Relaxed structures: Y4Ge2Br3Cl

In Y4Ge2Br3Cl, every Y atom was replaced by Sc, La or Er. Each began in the structure of Y4Ge2Br3Cl, and the atoms and the lattice relaxed within its symmetry.

Y4Ge2Br3Cl (Cm), relaxed in rev-vdW-DF2 (CP2K):
{"group": "Cm", "cell": {"a": 20.615, "b": 4.105, "c": 7.095, "beta": 110.1}, "sites": [["Br", "2a", 0.1744, 0, 0.5061], ["Br", "2a", 0.3266, 0, 0.9956], ["Br", "2a", 0.3269, 0.5, 0.4924], ["Cl", "2a", 0.1648, 0.5, 0.9987], ["Ge", "2a", 0.0004, 0, 0.0001], ["Ge", "2a", 0.0016, 0.5, 0.502], ["Y", "2a", 0.0841, 0.5, 0.2472], ["Y", "2a", 0.0851, 0, 0.7545], ["Y", "2a", 0.4176, 0, 0.7506], ["Y", "2a", 0.4184, 0.5, 0.2529]]}

Sc4Ge2Br3Cl (Cm), relaxed in rVV10 (VASP):
{"group": "Cm", "cell": {"a": 20.177, "b": 3.866, "c": 6.684, "beta": 109.27}, "sites": [["Br", "2a", 0.1696, 0, 0.5034], ["Br", "2a", 0.1699, 0.5, 0.0015], ["Br", "2a", 0.3288, 0.5, 0.4967], ["Cl", "2a", 0.3384, 0, 0.005], ["Ge", "2a", 0.4984, 0, 0.4986], ["Ge", "2a", 0.4996, 0.5, 0.9995], ["Sc", "2a", 0.0799, 0, 0.7452], ["Sc", "2a", 0.0804, 0.5, 0.2473], ["Sc", "2a", 0.4171, 0.5, 0.2473], ["Sc", "2a", 0.4178, 0, 0.7555]]}

Sc4Ge2Br3Cl (Cm), relaxed in rev-vdW-DF2 (CP2K):
{"group": "Cm", "cell": {"a": 20.211, "b": 3.824, "c": 6.618, "beta": 109.09}, "sites": [["Br", "2a", 0.1704, 0, 0.8371], ["Br", "2a", 0.331, 0, 0.6637], ["Br", "2a", 0.3312, 0.5, 0.166], ["Cl", "2a", 0.1609, 0.5, 0.3264], ["Ge", "2a", 0.0004, 0, 0.0002], ["Ge", "2a", 0.0015, 0.5, 0.5017], ["Sc", "2a", 0.0824, 0.5, 0.9195], ["Sc", "2a", 0.0829, 0, 0.4125], ["Sc", "2a", 0.4195, 0, 0.087], ["Sc", "2a", 0.4199, 0.5, 0.5859]]}

La4Ge2Br3Cl (Cm), relaxed in rVV10 (VASP):
{"group": "Cm", "cell": {"a": 20.67, "b": 4.458, "c": 7.712, "beta": 111.88}, "sites": [["Br", "2a", 0.1809, 0, 0.8492], ["Br", "2a", 0.3189, 0, 0.6477], ["Br", "2a", 0.3198, 0.5, 0.1573], ["Cl", "2a", 0.1709, 0.5, 0.3364], ["Ge", "2a", 0.0004, 0, 0.0015], ["Ge", "2a", 0.002, 0.5, 0.5009], ["La", "2a", 0.0905, 0.5, 0.9273], ["La", "2a", 0.0925, 0, 0.4225], ["La", "2a", 0.4111, 0, 0.0783], ["La", "2a", 0.413, 0.5, 0.5788]]}

La4Ge2Br3Cl (Cm), relaxed in rev-vdW-DF2 (CP2K):
{"group": "Cm", "cell": {"a": 20.853, "b": 4.425, "c": 7.644, "beta": 111.46}, "sites": [["Br", "2a", 0.1797, 0, 0.848], ["Br", "2a", 0.3205, 0, 0.6501], ["Br", "2a", 0.3212, 0.5, 0.1576], ["Cl", "2a", 0.1698, 0.5, 0.3356], ["Ge", "2a", 0.0005, 0, 0.0014], ["Ge", "2a", 0.0018, 0.5, 0.501], ["La", "2a", 0.0896, 0.5, 0.9262], ["La", "2a", 0.0913, 0, 0.4217], ["La", "2a", 0.412, 0, 0.079], ["La", "2a", 0.4135, 0.5, 0.5793]]}

Sc4Ge2Br3Cl (Cm), held on the lattice of Y4Ge2Br3Cl, relaxed in r2SCAN+D3(BJ) (our DFT code):
{"group": "Cm", "cell": {"a": 20.644, "b": 4.111, "c": 7.103, "beta": 110.12}, "sites": [["Br", "2a", 0.1585, 0, 0.4908], ["Br", "2a", 0.3432, 0.5, 0.5097], ["Br", "2a", 0.3434, 0, 0.0104], ["Cl", "2a", 0.1486, 0.5, 0.9831], ["Ge", "2a", 0.0003, 0, 0.0005], ["Ge", "2a", 0.0015, 0.5, 0.5012], ["Sc", "2a", 0.0758, 0.5, 0.2377], ["Sc", "2a", 0.0761, 0, 0.7471], ["Sc", "2a", 0.4259, 0, 0.7579], ["Sc", "2a", 0.4267, 0.5, 0.2615]]}

Sc4Ge2Br3Cl (Cm), held on the lattice of Y4Ge2Br3Cl, relaxed in rVV10 (VASP):
{"group": "Cm", "cell": {"a": 20.592, "b": 4.147, "c": 7.157, "beta": 110.33}, "sites": [["Br", "2a", 0.1616, 0, 0.8291], ["Br", "2a", 0.3402, 0.5, 0.1738], ["Br", "2a", 0.3404, 0, 0.6733], ["Cl", "2a", 0.151, 0.5, 0.3165], ["Ge", "2a", 0.0003, 0, 0], ["Ge", "2a", 0.0016, 0.5, 0.5019], ["Sc", "2a", 0.0774, 0.5, 0.9161], ["Sc", "2a", 0.0777, 0, 0.4063], ["Sc", "2a", 0.4245, 0, 0.0927], ["Sc", "2a", 0.4253, 0.5, 0.5903]]}

Sc4Ge2Br3Cl (Cm), held on the lattice of Y4Ge2Br3Cl, relaxed in rev-vdW-DF2 (CP2K):
{"group": "Cm", "cell": {"a": 20.62, "b": 4.11, "c": 7.08, "beta": 110.08}, "sites": [["Br", "2a", 0.1605, 0, 0.8282], ["Br", "2a", 0.3413, 0.5, 0.1746], ["Br", "2a", 0.3414, 0, 0.6743], ["Cl", "2a", 0.15, 0.5, 0.3158], ["Ge", "2a", 0.0003, 0, 0.9999], ["Ge", "2a", 0.0015, 0.5, 0.502], ["Sc", "2a", 0.0771, 0.5, 0.9158], ["Sc", "2a", 0.0774, 0, 0.4064], ["Sc", "2a", 0.4249, 0, 0.0927], ["Sc", "2a", 0.4255, 0.5, 0.5903]]}
